Relaxed structures: Ge2TiSiN4O2

The amount of C in Ge2TiSiN4O2 was varied, by putting it in place of one N atom (site 2 of 4) in cells of 30, 20 and 10 atoms. In each cell the atoms and the lattice relaxed.

C substituting for N (site 2 of 4) in Ge2TiSiN4O2 (P1), 8.33% C, spin-polarized, relaxed in PBEsol (VASP):
30
Lattice="2.4663 5.2058 -4.965 5.5642 -5.2315 -0.0108 -2.9987 -5.1488 -4.8723" pbc="T T T"
Ti 4.133 -3.657 -8.276
N 3.517 -1.866 -8.116
C 3.754 -4.68 -6.579
N 3.747 0.514 -6.588
Si 3.424 -6.47 -6.508
Si 3.415 -1.178 -6.518
O 1.967 -6.84 -5.854
O 1.947 -1.543 -5.889
O 1.91 3.656 -5.91
N -0.883 -2.012 -5.546
N 4.631 -1.962 -5.525
Ge -1.066 -3.783 -5.088
Ge 4.396 -3.742 -5.069
Ge 4.386 1.411 -5.133
Ge 0.628 -6.353 -4.788
Ge 0.582 -1.157 -4.82
Ge 6.132 -1.171 -4.836
N 0.52 -4.544 -4.588
N 0.411 0.648 -4.592
N 5.972 0.639 -4.626
O 3.265 1.213 -3.792
O -2.186 -3.974 -3.733
O 3.325 -3.873 -3.665
Ti 1.55 1.434 -3.299
Ti 1.589 -3.719 -3.242
N 6.516 -1.997 -3.236
N 0.975 -1.914 -3.186
N 1.273 0.472 -1.663
Si 0.904 -1.209 -1.594
N 2.128 -2.018 -0.622

C substituting for N (site 2 of 4) in Ge2TiSiN4O2 (P1), 12.5% C, spin-polarized, relaxed in PBEsol (VASP):
20
Lattice="-3.0349 0.0385 -4.9031 5.4994 5.1825 -0.054 2.5277 -5.2136 -4.9182" pbc="T T T"
O 0.297 -3.975 -8.676
Ti 4.074 1.522 -8.327
N 3.437 -1.967 -8.146
C 3.716 0.508 -6.621
Si 3.374 -1.283 -6.545
O 1.924 -1.643 -5.87
N 4.643 -2.059 -5.602
N -0.912 -1.947 -5.467
Ge -1.101 1.423 -5.107
Ge 4.358 1.444 -5.109
Ge 6.106 -1.201 -4.861
Ge 0.593 -1.154 -4.792
N 5.945 0.613 -4.643
N 0.483 0.655 -4.607
O 3.295 1.3 -3.702
Ti 1.562 1.459 -3.267
N 1.026 -1.898 -3.169
Si 0.921 -1.204 -1.572
N 1.266 0.485 -1.645
O 4.946 3.628 -1.006

C substituting for N (site 2 of 4) in Ge2TiSiN4O2 (P1), 25% C, spin-polarized, relaxed in PBEsol (VASP):
10
Lattice="0.0261 -5.2884 -0.0014 -5.5347 0.0294 0.0134 2.4789 -0.0132 -4.9389" pbc="T T T"
Ge 0.548 -1.189 -4.803
N 0.468 -4.657 -4.635
O -2.204 -3.97 -3.71
Ti 1.586 -3.767 -3.384
N 0.951 -1.983 -3.189
C -4.278 -4.763 -1.666
Si -4.644 -1.27 -1.57
O -0.571 -1.642 -0.919
N -3.396 -2.023 -0.587
Ge -3.594 -3.82 -0.172
